Relaxed structures: InSbSSe2

In InSbSSe2, every Sb atom was replaced by Ga, As or Bi. Each began in the structure of InSbSSe2, and the atoms and the lattice relaxed within its symmetry.

InSbSSe2 (P3m1), relaxed in r2SCAN+rVV10 (VASP):
{"group": "P3m1", "cell": {"a": 3.95, "c": 9.416}, "sites": [["In", "1c", "2/3", "1/3", 0.8126], ["S", "1a", 0, 0, 0.9904], ["Sb", "1b", "1/3", "2/3", 0.1814], ["Se", "1b", "1/3", "2/3", 0.6688], ["Se", "1c", "2/3", "1/3", 0.3469]]}

InGaSSe2 (P3m1), unstable to distortion according to a learned potential, relaxed in rev-vdW-DF2 (VASP):
{"group": "P3m1", "cell": {"a": 3.792, "c": 9.314}, "sites": [["Ga", "1c", "2/3", "1/3", 0.8096], ["In", "1b", "1/3", "2/3", 0.1798], ["S", "1a", 0, 0, 0.992], ["Se", "1b", "1/3", "2/3", 0.6788], ["Se", "1c", "2/3", "1/3", 0.3397]]}

InAsSSe2 (P3m1), relaxed in rev-vdW-DF2 (VASP):
{"group": "P3m1", "cell": {"a": 3.847, "c": 9.181}, "sites": [["As", "1c", "2/3", "1/3", 0.1832], ["In", "1b", "1/3", "2/3", 0.8167], ["S", "1a", 0, 0, 0.0023], ["Se", "1b", "1/3", "2/3", 0.3388], ["Se", "1c", "2/3", "1/3", 0.659]]}

InBiSSe2 (P3m1), relaxed in r2SCAN+rVV10 (VASP):
{"group": "P3m1", "cell": {"a": 3.996, "c": 9.535}, "sites": [["Bi", "1c", "2/3", "1/3", 0.1834], ["In", "1b", "1/3", "2/3", 0.8094], ["S", "1a", 0, 0, 0.9842], ["Se", "1b", "1/3", "2/3", 0.3528], ["Se", "1c", "2/3", "1/3", 0.6702]]}

InBiSSe2 (P3m1), relaxed in rev-vdW-DF2 (VASP):
{"group": "P3m1", "cell": {"a": 4.018, "c": 9.482}, "sites": [["Bi", "1c", "2/3", "1/3", 0.1845], ["In", "1b", "1/3", "2/3", 0.8082], ["S", "1a", 0, 0, 0.9848], ["Se", "1b", "1/3", "2/3", 0.357], ["Se", "1c", "2/3", "1/3", 0.6654]]}

InGaSSe2 (P3m1), held on the lattice of InSbSSe2, relaxed in r2SCAN+rVV10 (VASP):
{"group": "P3m1", "cell": {"a": 3.95, "c": 9.41}, "sites": [["Ga", "1b", "1/3", "2/3", 0.1863], ["In", "1c", "2/3", "1/3", 0.8216], ["S", "1a", 0, 0, 0.0077], ["Se", "1b", "1/3", "2/3", 0.6785], ["Se", "1c", "2/3", "1/3", 0.3058]]}

InGaSSe2 (P3m1), held on the lattice of InSbSSe2, relaxed in rev-vdW-DF2 (VASP):
{"group": "P3m1", "cell": {"a": 3.972, "c": 9.36}, "sites": [["Ga", "1b", "1/3", "2/3", 0.8122], ["In", "1c", "2/3", "1/3", 0.1797], ["S", "1a", 0, 0, 0.9924], ["Se", "1b", "1/3", "2/3", 0.327], ["Se", "1c", "2/3", "1/3", 0.6887]]}
